Relaxed structures: NbWS3Se

One point defect at a time was put into strained NbWS3Se: S vacancy (site 3 of 3); Nb-on-Se antisite; W interstitial. The perfect cell has 24 atoms. Its lattice was held, and the atoms relaxed.

NbWS3Se (P3m1), under +2% of biaxial strain in the (0001) plane, relaxed in PBE+D3(BJ) (GPAW):
{"group": "P3m1", "cell": {"a": 3.315, "c": 12.124}, "sites": [["Nb", "1c", "2/3", "1/3", 0.2411], ["S", "1b", "1/3", "2/3", 0.1149], ["S", "1c", "2/3", "1/3", 0.6277], ["S", "1c", "2/3", "1/3", 0.8784], ["Se", "1b", "1/3", "2/3", 0.3848], ["W", "1b", "1/3", "2/3", 0.7531]]}

A neutral S vacancy (site 3 of 3) in NbWS3Se (P3m1), under +2% of biaxial strain in the (0001) plane, 24-atom cell, relaxed in PBE+D3(BJ) (GPAW):
{"group": "P3m1", "cell": {"a": 6.629, "c": 12.124}, "sites": [["Nb", "1a", 0, 0, 0.2416], ["Nb", "3d", 0.5, 0, 0.2414], ["S", "1a", 0, 0, 0.8742], ["S", "1b", "1/3", "2/3", 0.1153], ["S", "3d", 0.003, 0.5015, 0.6283], ["S", "3d", 0.3331, 0.1665, 0.1152], ["S", "3d", 0.5032, 0.0063, 0.8781], ["Se", "1b", "1/3", "2/3", 0.3854], ["Se", "3d", 0.3332, 0.1666, 0.3855], ["W", "1b", "1/3", "2/3", 0.754], ["W", "3d", 0.3306, 0.1653, 0.7521]]}

A neutral Nb-on-Se antisite in NbWS3Se (P3m1), under +2% of biaxial strain in the (0001) plane, 24-atom cell, relaxed in PBE+D3(BJ) (GPAW):
24
Lattice="3.3147 5.7412 0 -6.6293 0 0 0 0 12.1236" pbc="T T T"
S -1.673 0.975 1.333
S -4.988 0.951 1.396
S -3.363 3.851 1.43
S 0.017 3.85 1.431
Nb -3.286 1.897 2.917
Nb -0.06 1.896 2.917
Nb 1.641 4.883 2.95
Nb -1.673 4.84 2.96
Se -4.987 0.954 4.705
Se -3.362 3.923 4.74
Se 0.015 3.921 4.74
Nb -1.675 2.075 5.121
S -3.288 1.804 7.568
S -0.052 1.804 7.568
S -1.67 4.667 7.579
S 1.645 4.67 7.593
W -4.985 0.84 9.077
W -1.67 0.832 9.119
W -3.323 3.718 9.102
W -0.017 3.718 9.102
S -3.337 1.797 10.615
S -0.003 1.797 10.615
S -1.67 4.684 10.624
S 1.645 4.661 10.637

A neutral W interstitial in NbWS3Se (P3m1), under +2% of biaxial strain in the (0001) plane, 24-atom cell, relaxed in PBE+D3(BJ) (GPAW) (doubtful: the cells may differ in a second way, such as a distortion that only some of them made, so their differences needn't come from the stated change):
{"group": "P3m1", "cell": {"a": 6.629, "c": 12.124}, "sites": [["Nb", "1a", 0, 0, 0.0117], ["Nb", "3d", 0.0062, 0.5031, 0.2591], ["S", "1b", "1/3", "2/3", 0.1282], ["S", "1c", "2/3", "1/3", 0.6316], ["S", "1c", "2/3", "1/3", 0.8846], ["S", "3d", 0.1669, 0.3338, 0.6332], ["S", "3d", 0.1678, 0.3357, 0.8838], ["S", "3d", 0.3318, 0.1659, 0.134], ["Se", "1b", "1/3", "2/3", 0.4037], ["Se", "3d", 0.3312, 0.1656, 0.4], ["W", "1a", 0, 0, 0.2617], ["W", "1a", 0, 0, 0.7568], ["W", "3d", 0.5016, 0.0033, 0.7581]]}
